WAlB4 (P6/mmm)

WAlB4 was modelled from MoAlB4 (P6/mmm) by replacing Mo by W.

We optimised the atoms and lattice with plane-wave PBEsol in our DFT code, keeping the symmetry. For comparison we relaxed it with the hybrid HSE06 (our DFT code), the machine-learned potential MACE-MPA-0 and MS-PBEl (VASP).

Computing times, on virtual CPUs of a shared Intel Xeon server
Method | k-points | One run
PBEsol (our DFT code) | 14×14×6 | 42 s on 1 CPU
MS-PBEl (VASP) | 14×14×6 | not given
r2SCAN (GPAW) | 14×14×6 | not given
HSE06 (our DFT code) | 11×11×5 | 65 s on 2 CPUs
HSE12s (our DFT code) | 11×11×5 | 76 s on 2 CPUs
RPA@r2SCAN (VASP) | n/a | not given
MACE-MPA-0 | n/a | under 1 s on 1 CPU
One run is the wall time to compute the 6-atom cell from scratch, at fixed geometry with those k-points, plus any analysis of its bands, orbitals and charges, which differs between methods. The RPA's time for a cell covers about twenty starts of its program, on the primitive cell and several k-meshes, which count as one run.

A machine-learned potential finds that this structure, once disturbed, distorts and gains at least 6 meV per atom. HSE06 tends to make a metal's bands too wide and its moments too large, so a GGA is often nearer to measurement. MS-PBEl is a meta-GGA “made simple”, meant for molecules on metals. The density of states is a broadened average over interpolated bands, and can be 20% or more from the value at the Fermi level itself.

The crystal is hexagonal (P6/mmm). Its primitive cell in extended XYZ format, in Å:
6
Lattice="2.5676 1.4824 0 -2.5676 1.4824 0 0 0 6.7605" pbc="T T T"
B -0.856 1.482 1.733
B 0.856 1.482 5.028
B 0.856 1.482 1.733
B -0.856 1.482 5.028
Al 0 0 3.38
W 0 0 0

Property | PBEsol | HSE06 | MACE-MPA-0 | MS-PBEl
Formation energy (eV/atom) | −0.127 | −0.085 | −0.084 | −0.065
Volume per atom (Å³) | 8.58 | 8.58 | 8.78 | 8.71
Bulk modulus (GPa) | 243 | 253 | 326 | n/a
Density of states at E_F (states/eV per atom) | 0.35 | 0.25 | n/a | 0.34
Shear modulus (GPa) | 137 | 120 | 104 | n/a
Debye temperature from elasticity (K) | 662 | 621 | 585 | n/a
Highest phonon at Γ (cm⁻¹) | 903 | 931 | 872 | n/a

It has no band gap in PBEsol, and the states at the Fermi level are mainly W d and B p. It has none in HSE06 or HSE12s either.

At 0 K, PBEsol finds no imaginary vibration at the zone centre. The RPA's numerical error is about 5 meV per atom in a crystal with a clear gap and 15 in one without, or at times three times that, so it doesn't resolve smaller differences. In RPA@r2SCAN (VASP), at the PBEsol geometry and so with some strain energy, this crystal's formation energy from the elements is −0.078 eV/atom.